Relaxed structures: CaRh2GaSi

In CaRh2GaSi, every Rh atom was replaced by Ni, Cu or Pt. Each began in the structure of CaRh2GaSi, and the atoms and the lattice relaxed within its symmetry.

CaRh2GaSi (I4mm), relaxed in AM05 (VASP):
{"group": "I4mm", "cell": {"a": 4.118, "c": 10.06}, "sites": [["Ca", "2a", 0, 0, 0.9997], ["Ga", "2a", 0, 0, 0.6226], ["Rh", "4b", 0, 0.5, 0.2578], ["Si", "2a", 0, 0, 0.3668]]}

CaRh2GaSi (I4mm), relaxed in rMS-RPBEl (VASP):
{"group": "I4mm", "cell": {"a": 4.163, "c": 10.166}, "sites": [["Ca", "2a", 0, 0, 0.0003], ["Ga", "2a", 0, 0, 0.6242], ["Rh", "4b", 0, 0.5, 0.2576], ["Si", "2a", 0, 0, 0.365]]}

CaRh2GaSi (I4mm), relaxed in LAK (VASP):
{"group": "I4mm", "cell": {"a": 4.208, "c": 10.154}, "sites": [["Ca", "2a", 0, 0, 0.9994], ["Ga", "2a", 0, 0, 0.6229], ["Rh", "4b", 0, 0.5, 0.2587], ["Si", "2a", 0, 0, 0.3652]]}

CaNi2GaSi (I4mm), relaxed in r2SCAN (our DFT code):
{"group": "I4mm", "cell": {"a": 4.008, "c": 9.892}, "sites": [["Ca", "2a", 0, 0, 0.9986], ["Ga", "2a", 0, 0, 0.6281], ["Ni", "4b", 0, 0.5, 0.2571], ["Si", "2a", 0, 0, 0.3638]]}

CaNi2GaSi (I4mm), relaxed in PBEsol (our DFT code):
{"group": "I4mm", "cell": {"a": 3.985, "c": 9.833}, "sites": [["Ca", "2a", 0, 0, 0.9985], ["Ga", "2a", 0, 0, 0.6268], ["Ni", "4b", 0, 0.5, 0.2572], ["Si", "2a", 0, 0, 0.3651]]}

CaNi2GaSi (I4mm), relaxed in AM05 (VASP):
{"group": "I4mm", "cell": {"a": 3.994, "c": 9.808}, "sites": [["Ca", "2a", 0, 0, 0.9985], ["Ga", "2a", 0, 0, 0.6271], ["Ni", "4b", 0, 0.5, 0.2573], ["Si", "2a", 0, 0, 0.3647]]}

CaNi2GaSi (I4mm), relaxed in rMS-RPBEl (VASP):
{"group": "I4mm", "cell": {"a": 4.046, "c": 9.916}, "sites": [["Ca", "2a", 0, 0, 0.9988], ["Ga", "2a", 0, 0, 0.6288], ["Ni", "4b", 0, 0.5, 0.2571], ["Si", "2a", 0, 0, 0.3629]]}

CaNi2GaSi (I4mm), relaxed in LAK (VASP):
{"group": "I4mm", "cell": {"a": 4.047, "c": 10.024}, "sites": [["Ca", "2a", 0, 0, 0.9976], ["Ga", "2a", 0, 0, 0.6256], ["Ni", "4b", 0, 0.5, 0.2579], ["Si", "2a", 0, 0, 0.3658]]}

CaNi2GaSi (I4mm), relaxed in HSE06 (our DFT code):
{"group": "I4mm", "cell": {"a": 4.102, "c": 9.594}, "sites": [["Ca", "2a", 0, 0, 0.9983], ["Ga", "2a", 0, 0, 0.6332], ["Ni", "4b", 0, 0.5, 0.2584], ["Si", "2a", 0, 0, 0.3564]]}

CaCu2GaSi (I4mm), relaxed in PBEsol (our DFT code):
{"group": "I4mm", "cell": {"a": 4.098, "c": 9.826}, "sites": [["Ca", "2a", 0, 0, 0.9991], ["Cu", "4b", 0, 0.5, 0.2566], ["Ga", "2a", 0, 0, 0.6214], ["Si", "2a", 0, 0, 0.3711]]}

CaCu2GaSi (I4mm), relaxed in AM05 (VASP):
{"group": "I4mm", "cell": {"a": 4.104, "c": 9.825}, "sites": [["Ca", "2a", 0, 0, 0.9991], ["Cu", "4b", 0, 0.5, 0.2567], ["Ga", "2a", 0, 0, 0.6211], ["Si", "2a", 0, 0, 0.3712]]}

CaCu2GaSi (I4mm), relaxed in rMS-RPBEl (VASP):
{"group": "I4mm", "cell": {"a": 4.165, "c": 9.907}, "sites": [["Ca", "2a", 0, 0, 0.9991], ["Cu", "4b", 0, 0.5, 0.2568], ["Ga", "2a", 0, 0, 0.6225], ["Si", "2a", 0, 0, 0.3696]]}

CaCu2GaSi (I4mm), relaxed in LAK (VASP):
{"group": "I4mm", "cell": {"a": 4.168, "c": 10.024}, "sites": [["Ca", "2a", 0, 0, 0.9978], ["Cu", "4b", 0, 0.5, 0.2582], ["Ga", "2a", 0, 0, 0.6185], ["Si", "2a", 0, 0, 0.3722]]}

CaCu2GaSi (I4mm), relaxed in HSE06 (our DFT code):
{"group": "I4mm", "cell": {"a": 4.183, "c": 9.881}, "sites": [["Ca", "2a", 0, 0, 0.9977], ["Cu", "4b", 0, 0.5, 0.2578], ["Ga", "2a", 0, 0, 0.6212], ["Si", "2a", 0, 0, 0.3704]]}

CaPt2GaSi (I4mm), unstable to distortion according to a learned potential, relaxed in PBEsol (our DFT code):
{"group": "I4mm", "cell": {"a": 4.097, "c": 10.437}, "sites": [["Ca", "2a", 0, 0, 0.9993], ["Ga", "2a", 0, 0, 0.6131], ["Pt", "4b", 0, 0.5, 0.2571], ["Si", "2a", 0, 0, 0.3783]]}

CaPt2GaSi (I4mm), unstable to distortion according to a learned potential, relaxed in AM05 (VASP):
{"group": "I4mm", "cell": {"a": 4.09, "c": 10.446}, "sites": [["Ca", "2a", 0, 0, 0.9992], ["Ga", "2a", 0, 0, 0.6132], ["Pt", "4b", 0, 0.5, 0.2571], ["Si", "2a", 0, 0, 0.3782]]}

CaPt2GaSi (I4mm), unstable to distortion according to a learned potential, relaxed in rMS-RPBEl (VASP):
{"group": "I4mm", "cell": {"a": 4.154, "c": 10.433}, "sites": [["Ca", "2a", 0, 0, 0.9995], ["Ga", "2a", 0, 0, 0.6156], ["Pt", "4b", 0, 0.5, 0.2571], ["Si", "2a", 0, 0, 0.3755]]}

CaPt2GaSi (I4mm), unstable to distortion according to a learned potential, relaxed in LAK (VASP):
{"group": "I4mm", "cell": {"a": 4.27, "c": 10.164}, "sites": [["Ca", "2a", 0, 0, 0.9993], ["Ga", "2a", 0, 0, 0.6176], ["Pt", "4b", 0, 0.5, 0.2584], ["Si", "2a", 0, 0, 0.371]]}

CaPt2GaSi (I4mm), unstable to distortion according to a learned potential, relaxed in HSE06 (our DFT code):
{"group": "I4mm", "cell": {"a": 4.129, "c": 10.467}, "sites": [["Ca", "2a", 0, 0, 0.9988], ["Ga", "2a", 0, 0, 0.6144], ["Pt", "4b", 0, 0.5, 0.2575], ["Si", "2a", 0, 0, 0.3767]]}

CaCu2GaSi (I4mm), held on the lattice of CaRh2GaSi, relaxed in r2SCAN (our DFT code):
{"group": "I4mm", "cell": {"a": 4.149, "c": 10.086}, "sites": [["Ca", "2a", 0, 0, 0.9986], ["Cu", "4b", 0, 0.5, 0.2569], ["Ga", "2a", 0, 0, 0.6216], ["Si", "2a", 0, 0, 0.3709]]}

CaCu2GaSi (I4mm), held on the lattice of CaRh2GaSi, relaxed in PBEsol (our DFT code):
{"group": "I4mm", "cell": {"a": 4.12, "c": 10.053}, "sites": [["Ca", "2a", 0, 0, 0.9983], ["Cu", "4b", 0, 0.5, 0.2569], ["Ga", "2a", 0, 0, 0.6214], ["Si", "2a", 0, 0, 0.3712]]}

CaCu2GaSi (I4mm), held on the lattice of CaRh2GaSi, relaxed in AM05 (VASP):
{"group": "I4mm", "cell": {"a": 4.117, "c": 10.06}, "sites": [["Ca", "2a", 0, 0, 0.9982], ["Cu", "4b", 0, 0.5, 0.2571], ["Ga", "2a", 0, 0, 0.6209], ["Si", "2a", 0, 0, 0.3716]]}

CaCu2GaSi (I4mm), held on the lattice of CaRh2GaSi, relaxed in rMS-RPBEl (VASP):
{"group": "I4mm", "cell": {"a": 4.163, "c": 10.166}, "sites": [["Ca", "2a", 0, 0, 0.9987], ["Cu", "4b", 0, 0.5, 0.2565], ["Ga", "2a", 0, 0, 0.6227], ["Si", "2a", 0, 0, 0.3704]]}

CaCu2GaSi (I4mm), held on the lattice of CaRh2GaSi, relaxed in LAK (VASP):
{"group": "I4mm", "cell": {"a": 4.207, "c": 10.153}, "sites": [["Ca", "2a", 0, 0, 0.9981], ["Cu", "4b", 0, 0.5, 0.258], ["Ga", "2a", 0, 0, 0.6187], ["Si", "2a", 0, 0, 0.372]]}

CaCu2GaSi (I4mm), held on the lattice of CaRh2GaSi, relaxed in HSE06 (our DFT code):
{"group": "I4mm", "cell": {"a": 4.159, "c": 10.031}, "sites": [["Ca", "2a", 0, 0, 0.9971], ["Cu", "4b", 0, 0.5, 0.2577], ["Ga", "2a", 0, 0, 0.6208], ["Si", "2a", 0, 0, 0.3715]]}
